Crystal record: YSc2GaO (Cmcm)

This crystal was modelled from Y3GaO (Cmcm) by replacing 66.7% of the Y by Sc in an ordered pattern.

How was it computed?
We optimised the atoms and lattice with plane-wave r2SCAN in our DFT code, keeping the symmetry. For comparison we relaxed it with the hybrid HSE06 (our DFT code) and PBEsol (our DFT code).

Computing times, on virtual CPUs of a shared AMD EPYC server
Method | k-points | One run
r2SCAN (our DFT code) | 9×9×3 | 59 s on 1 CPU
PBEsol (our DFT code) | 9×9×3 | 39 s on 1 CPU
TASK (VASP) | 9×9×3 | not given
r2SCAN+rVV10 (our DFT code) | 9×9×3 | 39 s on 1 CPU
HSEsol+SOC (our DFT code) | 9×9×3 | 3.9 min on 16 CPUs
HSE06 (our DFT code) | 9×9×3 | 48 s on 8 CPUs
One run is the wall time to compute the 10-atom cell from scratch, at fixed geometry with those k-points, plus any analysis of its bands, orbitals and charges, which differs between methods.

HSE06 tends to make a metal's bands too wide and its moments too large, so a GGA is often nearer to measurement. The density of states is a broadened average over interpolated bands, and can be 20% or more from the value at the Fermi level itself.

Where are the atoms?
The crystal is orthorhombic (Cmcm). Its primitive cell in extended XYZ format, in Å:
10
Lattice="1.7258 -5.7222 0 1.7258 5.7222 0 0 0 9.1666" pbc="T T T"
O 0 0 0
O 0 0 4.583
Ga 1.726 2.958 2.292
Ga 1.726 -2.958 6.875
Y 1.726 -5.17 2.292
Y 1.726 5.17 6.875
Sc 1.726 -1.464 0.399
Sc 1.726 1.464 8.768
Sc 1.726 1.464 4.982
Sc 1.726 -1.464 4.184

What does the calculation predict?
Property | Method and value
Formation energy (eV/atom) | r2SCAN gives −1.594, HSE06 gives −1.517, PBEsol gives −1.538
Volume per atom (Å³) | r2SCAN gives 18.10, HSE06 gives 18.18, PBEsol gives 17.48
Bulk modulus (GPa) | r2SCAN gives 94, PBEsol gives 96
Density of states within 0.4 eV of E_F (states/eV per atom) | r2SCAN gives 0.71, HSE06 gives 0.55, PBEsol gives 0.74
Shear modulus (GPa) | r2SCAN gives 63, PBEsol gives 63
Debye temperature from elasticity (K) | r2SCAN gives 451, PBEsol gives 451

It has no band gap in r2SCAN. It has none in HSEsol+SOC or HSE06 either.

What is known of its stability?
At 0 K, PBEsol finds no imaginary vibration at the zone centre. Its r2SCAN energy of mixing from Y3GaO and Sc3GaO in the Cmcm structure is +53 meV/atom.